Relaxed structures: MoSeTe

In MoSeTe, every Mo atom was replaced by V, Sn, W or Re. Each began in the structure of MoSeTe, and the atoms and the lattice relaxed within its symmetry.

VSeTe (P-6m2), spin-polarized, relaxed in PBE+D3(BJ) (VASP):
{"group": "P-6m2", "cell": {"a": 3.402, "c": 12.76}, "sites": [["Se", "2g", 0, 0, 0.1218], ["Te", "2i", "2/3", "1/3", 0.3591], ["V", "1b", 0, 0, 0.5], ["V", "1e", "2/3", "1/3", 0]]}

SnSeTe (P-6m2), unstable to distortion according to a learned potential, relaxed in PBE+D3(BJ) (VASP):
{"group": "P-6m2", "cell": {"a": 3.978, "c": 11.966}, "sites": [["Se", "2g", 0, 0, 0.147], ["Sn", "1b", 0, 0, 0.5], ["Sn", "1e", "2/3", "1/3", 0], ["Te", "2i", "2/3", "1/3", 0.3373]]}

VSeTe (P-6m2), held on the lattice of MoSeTe, spin-polarized, relaxed in PBE+D3(BJ) (VASP):
{"group": "P-6m2", "cell": {"a": 3.384, "c": 13.216}, "sites": [["Se", "2g", 0, 0, 0.1189], ["Te", "2i", "2/3", "1/3", 0.3619], ["V", "1b", 0, 0, 0.5], ["V", "1e", "2/3", "1/3", 0]]}
